Relaxed structures: TaPt2S3Se3

Sheets with different numbers of layers were taken from layered TaPt2S3Se3, stacked as in the bulk. Each sheet stands free in vacuum, and its atoms and in-plane lattice relaxed.

TaPt2S3Se3 (Cm), relaxed in rVV10 (our DFT code):
{"group": "Cm", "cell": {"a": 12.844, "b": 3.631, "c": 8.412, "beta": 103.69}, "sites": [["Pt", "2a", 0.0032, 0, 0.0022], ["Pt", "2a", 0.1803, 0.5, 0.357], ["S", "2a", 0.136, 0.5, 0.0516], ["S", "2a", 0.1868, 0.5, 0.6558], ["S", "2a", 0.3195, 0, 0.3466], ["Se", "2a", 0.0327, 0, 0.3151], ["Se", "2a", 0.3615, 0, 0.9593], ["Se", "2a", 0.4692, 0.5, 0.689], ["Ta", "2a", 0.3107, 0, 0.6234]]}

A sheet of TaPt2S3Se3 (Cm), 1 layer, relaxed in r2SCAN+D3(BJ) (our DFT code):
9
Lattice="9.284 0.0108 0 -0.6779 3.4718 0 0 0 16.244" pbc="T T F"
S 3.896 0.761 6.567
Se 6.637 3.098 6.712
S 0.779 1.954 6.952
Ta 5.623 1.098 8.082
Pt 2.802 2.349 8.141
Pt 0.058 0.011 8.158
Se 7.928 1.548 9.505
Se 2.063 0.403 9.585
S 4.639 2.708 9.666

A sheet of TaPt2S3Se3 (Cm), 1 layer, relaxed in rVV10 (our DFT code):
9
Lattice="9.4254 0.0074 0 -0.6896 3.5315 0 0 0 16.244" pbc="T T F"
S 3.975 0.776 6.518
Se 6.72 3.145 6.692
S 0.795 1.988 6.933
Ta 5.685 1.11 8.086
Pt 2.859 2.391 8.141
Pt 0.055 0.011 8.157
Se 8.034 1.569 9.525
Se 2.095 0.409 9.622
S 4.725 2.756 9.694

A sheet of TaPt2S3Se3 (Cm), 1 layer, relaxed in rev-vdW-DF2 (CP2K):
9
Lattice="9.2739 0.0036 0 -0.6799 3.4818 0 0 0 16.244" pbc="T T F"
S 3.904 0.762 6.527
Se 6.594 3.095 6.695
S 0.778 1.959 6.926
Pt 0.054 0.011 8.144
Ta 5.586 1.091 8.107
Pt 2.837 2.361 8.127
Se 7.9 1.543 9.526
Se 2.069 0.404 9.606
S 4.654 2.716 9.709

A sheet of TaPt2S3Se3 (Cm), 2 layers, relaxed in r2SCAN+D3(BJ) (our DFT code):
18
Lattice="9.2715 0.0031 0 -0.6799 3.4818 0 0 0 21.8946" pbc="T T F"
S 3.861 0.754 6.511
Se 6.603 3.097 6.649
S 0.746 1.953 6.918
Ta 5.592 1.092 8.026
Pt 0.022 0.004 8.121
Pt 2.784 2.351 8.091
Se 7.865 1.536 9.447
Se 2.051 0.401 9.532
S 4.644 2.714 9.602
S 0.666 1.937 12.249
Se 3.999 0.781 12.456
S 6.792 3.133 12.618
Pt 0.248 0.048 13.841
Pt 6.069 1.185 13.823
Ta 2.331 2.262 13.849
Se 8.074 1.577 15.246
Se 4.668 2.719 15.184
S 2.046 0.399 15.427

A sheet of TaPt2S3Se3 (Cm), 2 layers, relaxed in rVV10 (our DFT code):
18
Lattice="9.4317 -0.002 0 -0.6936 3.552 0 0 0 21.8946" pbc="T T F"
S 3.942 0.77 6.51
Se 6.688 3.15 6.681
S 0.75 1.99 6.956
Ta 5.654 1.104 8.08
Pt 2.849 2.4 8.131
Pt 0.007 0.001 8.177
Se 7.968 1.556 9.517
Se 2.092 0.409 9.609
S 4.751 2.771 9.678
S 0.724 1.985 12.146
Se 4.036 0.788 12.403
S 6.909 3.193 12.53
Pt 0.291 0.057 13.796
Pt 6.168 1.204 13.755
Ta 2.346 2.302 13.837
Se 4.737 2.769 15.146
Se 8.218 1.605 15.208
S 2.108 0.412 15.429

A sheet of TaPt2S3Se3 (Cm), 2 layers, relaxed in rev-vdW-DF2 (CP2K):
18
Lattice="9.2988 -0.0006 0 -0.6833 3.4993 0 0 0 21.8946" pbc="T T F"
S 3.879 0.757 6.532
Se 6.587 3.103 6.697
S 0.741 1.961 6.964
Ta 5.572 1.088 8.107
Pt 2.833 2.369 8.131
Pt 0.012 0.002 8.177
Se 7.854 1.534 9.526
Se 2.071 0.404 9.605
S 4.693 2.733 9.698
S 0.695 1.952 12.158
Se 3.971 0.775 12.393
S 6.804 3.145 12.521
Pt 6.081 1.187 13.739
Pt 0.299 0.058 13.765
Ta 2.313 2.268 13.832
Se 4.666 2.727 15.14
Se 8.106 1.583 15.189
S 2.076 0.405 15.417
